Relaxed structures: TaS2

The crystal structure of TaS2 was changed from Fmm2 to Cmm2, octahedral (1T) or trigonal prismatic (2H). The composition was held, and the atoms and the lattice relaxed within each structure's symmetry.

TaS2 (Fmm2), started as Fmm2, unstable to distortion according to a learned potential, relaxed in LDA+SOC (our DFT code):
{"group": "Fmm2", "cell": {"a": 3.276, "b": 11.999, "c": 5.648}, "sites": [["S", "8c", 0, 0.1293, 0.3379], ["Ta", "4a", 0, 0, 0.0041]]}

TaS2 (Fmm2), started as Fmm2, unstable to distortion according to a learned potential, relaxed in r2SCAN+rVV10 (VASP):
{"group": "Fmm2", "cell": {"a": 3.334, "b": 12.428, "c": 5.747}, "sites": [["S", "8c", 0, 0.1251, 0.3378], ["Ta", "4a", 0, 0, 0.0043]]}

TaS2 (Fmm2), started as Fmm2, unstable to distortion according to a learned potential, relaxed in optB88-vdW (CP2K):
{"group": "Fmm2", "cell": {"a": 3.339, "b": 12.353, "c": 5.749}, "sites": [["S", "8c", 0, 0.1268, 0.3379], ["Ta", "4a", 0, 0, 0.0041]]}

TaS2 (P-3m1), relaxed in LDA+SOC (our DFT code):
{"group": "P-3m1", "cell": {"a": 3.29, "c": 5.728}, "sites": [["S", "2d", "1/3", "2/3", 0.2683], ["Ta", "1a", 0, 0, 0]]}

TaS2 (P-3m1), relaxed in optB88-vdW (CP2K):
{"group": "P-3m1", "cell": {"a": 3.374, "c": 5.912}, "sites": [["S", "2d", "1/3", "2/3", 0.2586], ["Ta", "1a", 0, 0, 0]]}

TaS2 (P63/mmc), relaxed in LDA+SOC (our DFT code):
{"group": "P6_3/mmc", "cell": {"a": 3.269, "c": 11.994}, "sites": [["S", "4f", "1/3", "2/3", 0.6206], ["Ta", "2c", "1/3", "2/3", 0.25]]}

TaS2 (P63/mmc), relaxed in r2SCAN+rVV10 (VASP):
{"group": "P6_3/mmc", "cell": {"a": 3.327, "c": 12.352}, "sites": [["S", "4f", "1/3", "2/3", 0.6242], ["Ta", "2c", "1/3", "2/3", 0.25]]}

TaS2 (P63/mmc), relaxed in optB88-vdW (CP2K):
{"group": "P6_3/mmc", "cell": {"a": 3.33, "c": 12.297}, "sites": [["S", "4f", "1/3", "2/3", 0.6227], ["Ta", "2c", "1/3", "2/3", 0.25]]}
